Relaxed structures: IrPt2NiSi4

In IrPt2NiSi4, every Ir atom was replaced by Co or Ru. Each began in the structure of IrPt2NiSi4, and the atoms and the lattice relaxed within its symmetry.

IrPt2NiSi4 (Pm), relaxed in PBEsol (Quantum ESPRESSO):
{"group": "Pm", "cell": {"a": 5.391, "b": 3.493, "c": 5.927, "beta": 90.04}, "sites": [["Ir", "1a", 0.0021, 0, 0.8075], ["Ni", "1b", 0.4982, 0.5, 0.2999], ["Pt", "1a", 0.5054, 0, 0.6838], ["Pt", "1b", 0.9962, 0.5, 0.1991], ["Si", "1a", 0.1811, 0, 0.4192], ["Si", "1a", 0.6721, 0, 0.0873], ["Si", "1b", 0.3215, 0.5, 0.9245], ["Si", "1b", 0.8234, 0.5, 0.5787]]}

CoPt2NiSi4 (Pm), relaxed in PBEsol (Quantum ESPRESSO):
{"group": "Pm", "cell": {"a": 5.293, "b": 3.452, "c": 5.805, "beta": 90.12}, "sites": [["Co", "1a", 0.0052, 0, 0.8052], ["Ni", "1b", 0.497, 0.5, 0.3041], ["Pt", "1a", 0.5103, 0, 0.6867], ["Pt", "1b", 0.9923, 0.5, 0.1892], ["Si", "1a", 0.173, 0, 0.4269], ["Si", "1a", 0.6755, 0, 0.0824], ["Si", "1b", 0.3108, 0.5, 0.9136], ["Si", "1b", 0.8358, 0.5, 0.5919]]}

RuPt2NiSi4 (Pm), spin-polarized, relaxed in PBEsol (Quantum ESPRESSO):
{"group": "Pm", "cell": {"a": 5.452, "b": 3.326, "c": 6.078, "beta": 90.06}, "sites": [["Ni", "1b", 0.4982, 0.5, 0.7033], ["Pt", "1a", 0.5069, 0, 0.3145], ["Pt", "1b", 0.997, 0.5, 0.7988], ["Ru", "1a", 0.0041, 0, 0.1927], ["Si", "1a", 0.179, 0, 0.5674], ["Si", "1a", 0.6749, 0, 0.9244], ["Si", "1b", 0.3178, 0.5, 0.0688], ["Si", "1b", 0.8221, 0.5, 0.4301]]}
